Relaxed structures: HfTi4V2N7

Biaxial strain was applied to HfTi4V2N7 in the (0001) plane. Positive strain is tensile. The atoms and the rest of the lattice relaxed, so that the only stress is the imposed one.

HfTi4V2N7 (R3m), -0.75% biaxial strain in the (0001) plane, relaxed in PBEsol (Quantum ESPRESSO):
{"group": "R3m", "cell": {"a": 2.965, "c": 51.152}, "sites": [["Hf", "3a", 0, 0, 0.142], ["N", "3a", 0, 0, 0.0702], ["N", "3a", 0, 0, 0.2166], ["N", "3a", 0, 0, 0.3563], ["N", "3a", 0, 0, 0.502], ["N", "3a", 0, 0, 0.6423], ["N", "3a", 0, 0, 0.7822], ["N", "3a", 0, 0, 0.9304], ["Ti", "3a", 0, 0, 0.5735], ["Ti", "3a", 0, 0, 0.7138], ["Ti", "3a", 0, 0, 0.8593], ["Ti", "3a", 0, 0, 0.9989], ["V", "3a", 0, 0, 0.2864], ["V", "3a", 0, 0, 0.4261]]}

HfTi4V2N7 (R3m), -1.5% biaxial strain in the (0001) plane, relaxed in PBEsol (Quantum ESPRESSO):
{"group": "R3m", "cell": {"a": 2.942, "c": 51.466}, "sites": [["Hf", "3a", 0, 0, 0.1421], ["N", "3a", 0, 0, 0.0701], ["N", "3a", 0, 0, 0.2166], ["N", "3a", 0, 0, 0.3562], ["N", "3a", 0, 0, 0.5021], ["N", "3a", 0, 0, 0.6423], ["N", "3a", 0, 0, 0.7821], ["N", "3a", 0, 0, 0.9304], ["Ti", "3a", 0, 0, 0.5736], ["Ti", "3a", 0, 0, 0.7137], ["Ti", "3a", 0, 0, 0.8593], ["Ti", "3a", 0, 0, 0.999], ["V", "3a", 0, 0, 0.2864], ["V", "3a", 0, 0, 0.4262]]}

HfTi4V2N7 (R3m), -2.25% biaxial strain in the (0001) plane, relaxed in PBEsol (Quantum ESPRESSO):
{"group": "R3m", "cell": {"a": 2.92, "c": 51.785}, "sites": [["Hf", "3a", 0, 0, 0.1421], ["N", "3a", 0, 0, 0.0701], ["N", "3a", 0, 0, 0.2166], ["N", "3a", 0, 0, 0.3562], ["N", "3a", 0, 0, 0.5023], ["N", "3a", 0, 0, 0.6423], ["N", "3a", 0, 0, 0.782], ["N", "3a", 0, 0, 0.9304], ["Ti", "3a", 0, 0, 0.5736], ["Ti", "3a", 0, 0, 0.7136], ["Ti", "3a", 0, 0, 0.8593], ["Ti", "3a", 0, 0, 0.999], ["V", "3a", 0, 0, 0.2863], ["V", "3a", 0, 0, 0.4262]]}

HfTi4V2N7 (R3m), -2.25% biaxial strain in the (0001) plane, other dimensions held, relaxed in PBEsol (Quantum ESPRESSO):
{"group": "R3m", "cell": {"a": 2.92, "c": 50.836}, "sites": [["Hf", "3a", 0, 0, 0.1421], ["N", "3a", 0, 0, 0.0701], ["N", "3a", 0, 0, 0.2167], ["N", "3a", 0, 0, 0.3562], ["N", "3a", 0, 0, 0.5022], ["N", "3a", 0, 0, 0.6423], ["N", "3a", 0, 0, 0.7819], ["N", "3a", 0, 0, 0.9305], ["Ti", "3a", 0, 0, 0.5736], ["Ti", "3a", 0, 0, 0.7136], ["Ti", "3a", 0, 0, 0.8593], ["Ti", "3a", 0, 0, 0.9989], ["V", "3a", 0, 0, 0.2864], ["V", "3a", 0, 0, 0.4261]]}
